Relaxed structures: Pb3Sn2S5

Films of Pb3Sn2S5 were cut with (010) or (100) faces. Each has the bulk's composition, and bare surfaces. Indices refer to the conventional cell of the ordered crystal (C2/m). On the cubic axes of the simpler crystal in which Sn and Pb aren't told apart, (010) is of the type {110} and (100) is of the type {322}. The in-plane lattice was held at the bulk's, and all atoms relaxed.

Pb3Sn2S5 (C2/m), relaxed in HSE06 (VASP):
{"group": "C2/m", "cell": {"a": 7.227, "b": 4.17, "c": 17.224, "beta": 98.04}, "sites": [["Pb", "2a", 0, 0, 0], ["Pb", "4i", 0.0986, 0.5, 0.7959], ["S", "2d", 0, 0.5, 0.5], ["S", "4i", 0.1022, 0, 0.307], ["S", "4i", 0.2007, 0.5, 0.1022], ["Sn", "4i", 0.1989, 0, 0.5968]]}

Pb3Sn2S5 (started in C2/m), relaxed in PBEsol (VASP) (doubtful: it relaxed to a cell whose proportions differ from the given one's by over 8%):
{"group": "R-3m", "cell": {"a": 4.127, "c": 50.541}, "sites": [["Pb", "3a", 0, 0, 0], ["Pb", "6c", 0, 0, 0.4015], ["S", "3b", 0, 0, 0.5], ["S", "6c", 0, 0, 0.1026], ["S", "6c", 0, 0, 0.2992], ["Sn", "6c", 0, 0, 0.1988]]}

Pb3Sn2S5 (C2/m), relaxed in r2SCAN (VASP):
{"group": "C2/m", "cell": {"a": 7.238, "b": 4.179, "c": 17.237, "beta": 98.05}, "sites": [["Pb", "2a", 0, 0, 0], ["Pb", "4i", 0.0986, 0.5, 0.7956], ["S", "2d", 0, 0.5, 0.5], ["S", "4i", 0.1025, 0, 0.3074], ["S", "4i", 0.2008, 0.5, 0.1023], ["Sn", "4i", 0.1989, 0, 0.5966]]}

The (010) surface of Pb3Sn2S5 (C2/m), 8.2 Å film, relaxed in HSE06 (VASP):
40
Lattice="17.2101 0.0047 0 -1.0097 7.1619 0 0 0 19.1839" pbc="T T F"
Sn 6.516 2.244 6.206
Sn 9.684 4.922 6.206
Pb 13.684 0.618 6.297
Pb 2.517 6.549 6.297
Pb -0.505 3.581 6.386
S 8.605 0.002 6.516
S 11.486 2.793 6.621
S 4.715 4.374 6.621
S 1.57 1.471 6.684
S 14.631 5.695 6.684
S 8.1 3.583 7.791
S 5.156 0.773 7.942
S 11.044 6.394 7.942
S 15.142 2.128 8.078
S 1.058 5.039 8.078
Sn 9.978 1.395 8.221
Sn 6.222 5.772 8.221
Pb 0 0 8.404
Pb 3.178 2.911 8.386
Pb 13.022 4.256 8.386
Pb 13.527 0.675 10.798
Pb -0.505 3.581 10.78
Pb 2.674 6.492 10.798
Sn 6.727 2.191 10.963
Sn 9.473 4.976 10.963
S 1.563 1.458 11.106
S 14.638 5.709 11.106
S 11.549 2.813 11.242
S 4.651 4.354 11.242
S 8.605 0.002 11.393
S 15.136 2.114 12.5
S 1.065 5.052 12.5
S 5.219 0.793 12.563
S 10.981 6.374 12.563
S 8.1 3.583 12.667
Pb 0 0 12.798
Pb 3.021 2.968 12.887
Pb 13.179 4.199 12.887
Sn 10.189 1.341 12.978
Sn 6.011 5.825 12.978

The (010) surface of Pb3Sn2S5 (C2/m), 8.2 Å film, relaxed in PBEsol (VASP):
40
Lattice="17.0153 -0.0014 0 -1.0007 7.0786 0 0 0 19.1839" pbc="T T F"
Pb 13.484 0.662 6.401
Sn 6.51 2.158 6.427
Pb -0.5 3.539 6.445
Sn 9.504 4.919 6.427
Pb 2.531 6.415 6.401
S 8.508 -0.001 6.726
S 1.543 1.431 6.692
S 11.369 2.787 6.721
S 4.645 4.29 6.721
S 14.471 5.647 6.692
S 5.094 0.716 8.135
S 8.007 3.539 8.083
S 10.92 6.361 8.135
S 14.974 2.114 8.181
S 1.041 4.963 8.181
Pb 0 0 8.447
Sn 9.937 1.401 8.414
Sn 6.078 5.676 8.414
Pb 3.087 2.848 8.465
Pb 12.928 4.23 8.465
Pb 13.428 0.69 10.719
Pb -0.5 3.539 10.737
Pb 2.586 6.387 10.719
Sn 6.578 2.137 10.77
Sn 9.437 4.94 10.77
S 1.541 1.424 11.003
S 11.421 2.822 11.049
S 4.594 4.255 11.049
S 14.473 5.653 11.003
S 8.508 -0.001 11.101
S 5.146 0.751 12.463
S 14.972 2.107 12.492
S 8.007 3.539 12.458
S 1.043 4.97 12.492
S 10.869 6.326 12.463
Pb 0 0 12.739
Sn 10.005 1.379 12.757
Pb 3.031 2.876 12.783
Pb 12.983 4.201 12.783
Sn 6.01 5.698 12.757

The (010) surface of Pb3Sn2S5 (C2/m), 8.2 Å film, relaxed in r2SCAN (VASP):
40
Lattice="17.2394 0 0 -1.0134 7.1666 0 0 0 19.1839" pbc="T T F"
Sn 6.514 2.242 6.191
Sn 9.712 4.924 6.191
Pb 13.711 0.619 6.288
Pb 2.515 6.548 6.288
Pb -0.507 3.583 6.382
S 8.62 0 6.528
S 11.506 2.794 6.642
S 4.72 4.373 6.642
S 1.573 1.473 6.708
S 14.653 5.694 6.708
S 8.113 3.583 7.768
S 5.17 0.763 7.941
S 11.056 6.404 7.941
S 15.164 2.128 8.087
S 1.062 5.038 8.087
Sn 9.988 1.396 8.24
Sn 6.239 5.77 8.24
Pb 0 0 8.439
Pb 3.187 2.909 8.425
Pb 13.039 4.258 8.425
Pb -0.507 3.583 10.745
Pb 13.545 0.674 10.759
Pb 2.681 6.492 10.759
Sn 6.745 2.187 10.944
Sn 9.481 4.98 10.944
S 1.568 1.455 11.097
S 14.658 5.711 11.097
S 11.563 2.82 11.243
S 4.663 4.346 11.243
S 8.62 0 11.416
S 5.227 0.789 12.542
S 15.16 2.11 12.476
S 1.067 5.056 12.476
S 10.999 6.377 12.542
S 8.113 3.583 12.656
Pb 0 0 12.802
Pb 3.022 2.965 12.896
Pb 13.204 4.202 12.896
Sn 10.219 1.341 12.993
Sn 6.007 5.826 12.993

The (100) surface of Pb3Sn2S5 (C2/m), 10.6 Å film, relaxed in HSE06 (VASP):
30
Lattice="17.2101 0 0 0 4.1714 0 0 0 22.9194" pbc="T T F"
S 1.909 0 6.331
Sn 10.985 2.086 6.746
S 5.611 2.086 6.98
Pb 0.715 2.086 7.526
S 9.746 0 7.711
Pb 14.28 0 7.732
Pb 4.1 0 7.995
Sn 7.425 2.086 8.697
S 12.793 2.086 8.767
S 15.853 0 9.771
S 2.299 2.086 9.82
S 6.43 0 10.306
Sn 11.124 0 10.465
Pb 14.726 2.086 11.388
Pb 1.012 0 11.46
Pb 4.508 2.086 11.532
S 9.617 2.086 11.46
Sn 8.109 0 12.454
S 12.803 0 12.614
S 3.381 0 13.148
S 16.935 2.086 13.099
S 6.441 2.086 14.152
Sn 11.808 2.086 14.223
Pb 15.133 0 14.925
Pb 4.953 0 15.187
S 9.487 0 15.209
Pb 1.308 2.086 15.393
S 13.622 2.086 15.939
Sn 8.248 2.086 16.174
S 0.114 0 16.588

The (100) surface of Pb3Sn2S5 (C2/m), 10.6 Å film, relaxed in PBEsol (VASP):
30
Lattice="17.0153 0 0 0 4.1273 0 0 0 22.9194" pbc="T T F"
S 1.831 0 6.37
Sn 10.784 2.064 6.9
S 5.534 2.064 7.031
Pb 0.621 2.064 7.583
Pb 14.048 0 7.748
S 9.494 0 7.882
Pb 3.997 0 8.056
Sn 7.312 2.064 8.779
S 12.595 2.064 8.898
S 15.724 0 9.71
S 2.27 2.064 9.823
S 6.278 0 10.36
Sn 10.999 0 10.448
Pb 14.576 2.064 11.348
Pb 1 0 11.46
S 9.508 2.064 11.46
Pb 4.44 2.064 11.571
Sn 8.017 0 12.471
S 12.738 0 12.56
S 16.746 2.064 13.097
S 3.292 0 13.209
S 6.421 2.064 14.021
Sn 11.703 2.064 14.14
Pb 15.019 0 14.863
S 9.521 0 15.037
Pb 4.967 0 15.171
Pb 1.379 2.064 15.337
S 13.482 2.064 15.889
Sn 8.231 2.064 16.02
S 0.17 0 16.55

The (100) surface of Pb3Sn2S5 (C2/m), 10.6 Å film, relaxed in r2SCAN (VASP):
30
Lattice="17.2394 0 0 0 4.1796 0 0 0 22.9194" pbc="T T F"
S 1.899 0 6.325
Sn 10.989 2.09 6.765
S 5.606 2.09 6.975
Pb 0.694 2.09 7.529
S 9.743 0 7.741
Pb 14.295 0 7.718
Pb 4.086 0 8.001
Sn 7.421 2.09 8.694
S 12.808 2.09 8.781
S 15.888 0 9.758
S 2.298 2.09 9.816
S 6.436 0 10.303
Sn 11.141 0 10.464
Pb 14.75 2.09 11.38
Pb 1.013 0 11.46
Pb 4.516 2.09 11.539
S 9.633 2.09 11.46
Sn 8.125 0 12.455
S 12.831 0 12.617
S 16.968 2.09 13.104
S 3.378 0 13.162
S 6.458 2.09 14.138
Sn 11.845 2.09 14.225
Pb 15.18 0 14.919
Pb 4.971 0 15.202
S 9.523 0 15.178
Pb 1.333 2.09 15.39
S 13.66 2.09 15.944
Sn 8.277 2.09 16.154
S 0.128 0 16.594
